Relaxed structures: MnFe3Co3

The amount of Cr in MnFe3Co3 was varied, by putting it in place of one Mn atom in cells of 49 and 28 atoms. In each cell the atoms and the lattice relaxed.

Cr substituting for Mn in MnFe3Co3 (Fmm2), 14.3% Cr, spin-polarized, relaxed in PBEsol (doubtful):
49
Lattice="-1.3848 5.9525 0 5.5345 3.9672 0 2.7672 1.9836 -13.8495" pbc="T T T"
Co 2.767 3.968 -11.873
Co 4.151 5.951 -11.872
Co 6.917 5.952 -11.872
Co 2.766 7.936 -11.876
Co 5.53 7.935 -11.877
Co 4.154 9.92 -11.877
Co 6.917 9.919 -11.876
Fe 4.156 3.966 -9.901
Fe 2.765 5.956 -9.899
Fe 5.534 5.951 -9.888
Fe 1.384 7.932 -9.899
Fe 4.148 7.933 -9.892
Fe 6.913 7.937 -9.901
Fe 5.536 9.922 -9.892
Mn 1.398 2.016 -7.914
Cr 2.767 3.968 -7.932
Mn 1.384 5.942 -7.912
Mn 4.136 5.919 -7.914
Mn 2.765 7.946 -7.912
Mn 5.514 7.931 -7.913
Mn 4.169 9.924 -7.913
Co 2.769 1.986 -5.932
Co 1.373 3.969 -5.917
Co 4.161 3.966 -5.917
Co 2.764 5.949 -5.932
Co -0.002 5.957 -5.93
Co 5.534 5.951 -5.938
Co 4.151 7.931 -5.93
Fe 1.383 1.985 -3.958
Fe 2.767 3.968 -3.954
Fe 1.382 5.952 -3.956
Fe 4.151 5.95 -3.958
Fe 2.767 7.936 -3.956
Fe 5.531 7.935 -3.951
Fe 4.152 9.92 -3.951
Co 0 1.984 -1.98
Co 2.767 1.983 -1.98
Co 1.384 3.967 -1.978
Co 4.15 3.968 -1.978
Co 0 5.952 -1.978
Co 2.767 5.952 -1.98
Co 4.149 7.935 -1.978
Fe 0 0 0
Fe 1.384 1.984 0
Fe 0 3.968 0
Fe 2.767 3.968 0
Fe 1.382 5.952 -0.002
Fe 4.15 5.952 0
Fe 2.766 7.936 -0.002

Cr substituting for Mn in MnFe3Co3 (Fmm2), 14.3% Cr, spin-polarized, relaxed in r2SCAN (doubtful):
49
Lattice="-1.4302 6.0738 0 5.7052 4.0456 0 2.8526 2.0228 -14.0904" pbc="T T T"
Co 2.852 4.047 -12.12
Co 5.705 4.046 -12.126
Co 4.277 6.071 -12.124
Co 7.131 6.069 -12.124
Co 2.85 8.097 -12.127
Co 5.703 8.094 -12.126
Co 7.128 10.117 -12.127
Fe 2.846 6.084 -10.158
Fe 1.427 8.084 -10.158
Fe 4.289 4.048 -10.144
Fe 5.704 6.07 -10.132
Fe 4.27 8.097 -10.136
Fe 7.12 8.092 -10.144
Fe 5.708 10.117 -10.136
Cr 2.852 4.047 -8.063
Mn 1.468 2.07 -8.022
Mn 1.439 6.034 -8.018
Mn 4.235 6.024 -8.022
Mn 2.834 8.134 -8.018
Mn 5.652 8.075 -7.992
Mn 4.326 10.139 -7.992
Co 2.858 2.031 -5.968
Co 0.008 6.078 -5.974
Co 2.845 6.063 -5.968
Co 5.704 6.07 -5.979
Co 4.265 8.09 -5.974
Co 1.414 4.046 -5.945
Co 4.29 4.049 -5.945
Fe 1.427 2.02 -3.998
Fe -0.002 4.05 -3.999
Fe 2.852 4.047 -3.986
Fe 1.428 6.075 -3.989
Fe 4.276 6.075 -3.998
Fe 2.845 8.093 -3.989
Fe 4.275 10.118 -3.999
Co -0.001 2.024 -2.01
Co 2.851 2.023 -2.006
Co 1.424 4.047 -2.006
Co 4.279 4.047 -2.006
Co -0.002 6.072 -2.006
Co 2.852 6.071 -2.006
Co 4.275 8.097 -2.006
Fe 1.426 2.024 -0.019
Fe -0.003 4.048 -0.017
Fe 2.852 4.047 -0.02
Fe 5.706 4.047 -0.017
Fe 1.425 6.072 -0.021
Fe 4.277 6.07 -0.019
Fe 2.848 8.096 -0.021

Cr substituting for Mn in MnFe3Co3 (Fmm2), 25% Cr, spin-polarized, relaxed in PBEsol (doubtful):
28
Lattice="2.7722 3.969 0.0002 2.7722 -3.969 -0.0002 0 1.9838 -13.8421" pbc="T T T"
Co 2.772 0 -11.873
Co 1.386 1.985 -11.866
Co 4.158 1.985 -11.866
Co 2.772 3.969 -11.879
Fe 2.772 -1.997 -9.894
Fe 1.388 0 -9.896
Fe 4.156 0 -9.896
Fe 2.772 1.996 -9.895
Cr 2.772 -0.001 -7.928
Mn 1.386 1.984 -7.903
Mn 4.158 1.984 -7.903
Mn 2.772 3.968 -7.91
Co 2.772 -1.967 -5.931
Co 1.364 -0.001 -5.908
Co 4.18 -0.001 -5.908
Co 2.772 1.965 -5.931
Fe 2.772 0 -3.95
Fe 1.386 1.984 -3.954
Fe 4.158 1.984 -3.954
Fe 2.772 3.968 -3.942
Co 2.772 -1.986 -1.98
Co 1.388 0 -1.974
Co 4.156 0 -1.974
Co 2.772 1.986 -1.98
Fe 1.387 -1.984 -0.003
Fe 4.157 -1.984 -0.003
Fe 2.772 0.002 -0.002
Fe 2.772 3.968 -0.002

Cr substituting for Mn in MnFe3Co3 (Fmm2), 25% Cr, spin-polarized, relaxed in r2SCAN (doubtful):
28
Lattice="2.8476 4.0534 -0.0023 2.8476 -4.0534 0.0023 0 2.0349 -14.1411" pbc="T T T"
Co 2.848 0.01 -12.162
Co 1.424 2.034 -12.176
Co 4.271 2.034 -12.176
Co 2.848 4.06 -12.181
Fe 2.848 -2.034 -10.2
Fe 1.41 0.008 -10.18
Fe 4.286 0.008 -10.18
Fe 2.848 2.048 -10.2
Cr 2.848 0.004 -8.091
Mn 1.423 2.032 -8.06
Mn 4.272 2.032 -8.06
Mn 2.848 4.058 -7.985
Co 2.848 -2.003 -5.996
Co 1.419 0.003 -5.951
Co 4.276 0.003 -5.951
Co 2.848 2.008 -5.998
Fe 2.848 0.001 -3.984
Fe 1.424 2.028 -4.008
Fe 4.271 2.028 -4.008
Fe 2.848 4.055 -4.015
Co 2.848 -2.033 -2.014
Co 1.424 0.001 -2.009
Co 4.271 0.001 -2.009
Co 2.848 2.034 -2.015
Fe 2.848 -0.001 -0.027
Fe 1.423 2.027 -0.021
Fe 4.272 2.027 -0.021
Fe 2.848 4.054 -0.02
